Relaxed structures: ZnSnAsSb

In ZnSnAsSb, every Sn atom was replaced by Si, Ge or Pb. Each began in the structure of ZnSnAsSb, and the atoms and the lattice relaxed within its symmetry.

ZnSiAsSb (Cc), relaxed in PBEsol:
{"group": "Cc", "cell": {"a": 8.223, "b": 8.223, "c": 6.964, "beta": 125.29}, "sites": [["As", "4a", 0.3654, 0.1205, 0.2506], ["Sb", "4a", 0.3585, 0.3729, 0.7495], ["Si", "4a", 0.4752, 0.1129, 0.0002], ["Zn", "4a", 0.002, 0.1387, 0.9999]]}

ZnSiAsSb (Cc), relaxed in HSE06:
{"group": "Cc", "cell": {"a": 8.287, "b": 8.289, "c": 6.991, "beta": 125.38}, "sites": [["As", "4a", 0.3677, 0.1179, 0.2504], ["Sb", "4a", 0.3561, 0.3704, 0.7496], ["Si", "4a", 0.4757, 0.1131, 0.0002], ["Zn", "4a", 0.0016, 0.1383, 0.9998]]}

ZnGeAsSb (Cc), relaxed in PBEsol:
{"group": "Cc", "cell": {"a": 8.313, "b": 8.313, "c": 7.104, "beta": 125.18}, "sites": [["As", "4a", 0.3604, 0.1262, 0.2508], ["Ge", "4a", 0.4752, 0.1138, 0], ["Sb", "4a", 0.3636, 0.3778, 0.7492], ["Zn", "4a", 0.0018, 0.139, 0.0001]]}

ZnGeAsSb (Cc), relaxed in HSE06:
{"group": "Cc", "cell": {"a": 8.379, "b": 8.38, "c": 7.136, "beta": 125.25}, "sites": [["As", "4a", 0.3629, 0.1235, 0.2506], ["Ge", "4a", 0.4758, 0.114, 0.0001], ["Sb", "4a", 0.3611, 0.3752, 0.7494], ["Zn", "4a", 0.0014, 0.1386, 0]]}

ZnPbAsSb (Cc), relaxed in PBEsol:
{"group": "Cc", "cell": {"a": 8.683, "b": 8.687, "c": 7.558, "beta": 124.98}, "sites": [["As", "4a", 0.3436, 0.1431, 0.2517], ["Pb", "4a", 0.475, 0.1176, 0.9992], ["Sb", "4a", 0.3815, 0.3975, 0.7484], ["Zn", "4a", 0.001, 0.1417, 0.0007]]}

ZnPbAsSb (Cc), relaxed in HSE06:
{"group": "Cc", "cell": {"a": 8.75, "b": 8.753, "c": 7.609, "beta": 125.07}, "sites": [["As", "4a", 0.3469, 0.1397, 0.2511], ["Pb", "4a", 0.4756, 0.117, 0.9997], ["Sb", "4a", 0.3786, 0.3931, 0.7491], ["Zn", "4a", 0.5, 0.3594, 0.5003]]}

ZnPbAsSb (Cc), held on the lattice of ZnSnAsSb, relaxed in r2SCAN:
{"group": "Cc", "cell": {"a": 8.617, "b": 8.617, "c": 7.453, "beta": 125.17}, "sites": [["As", "4a", 0.3442, 0.1427, 0.2517], ["Pb", "4a", 0.4749, 0.1174, 0.9994], ["Sb", "4a", 0.3811, 0.3966, 0.7483], ["Zn", "4a", 0.0009, 0.1413, 0.0007]]}

ZnPbAsSb (Cc), held on the lattice of ZnSnAsSb, relaxed in PBEsol:
{"group": "Cc", "cell": {"a": 8.572, "b": 8.574, "c": 7.416, "beta": 125.1}, "sites": [["As", "4a", 0.3433, 0.1424, 0.2521], ["Pb", "4a", 0.4749, 0.119, 0.999], ["Sb", "4a", 0.3816, 0.3993, 0.7478], ["Zn", "4a", 0.0013, 0.143, 0.0011]]}

ZnPbAsSb (Cc), held on the lattice of ZnSnAsSb, relaxed in HSE06:
{"group": "Cc", "cell": {"a": 8.639, "b": 8.639, "c": 7.46, "beta": 125.13}, "sites": [["As", "4a", 0.3464, 0.1399, 0.2515], ["Pb", "4a", 0.4754, 0.1177, 0.9994], ["Sb", "4a", 0.3786, 0.3946, 0.7484], ["Zn", "4a", 0.0007, 0.1412, 0.0007]]}
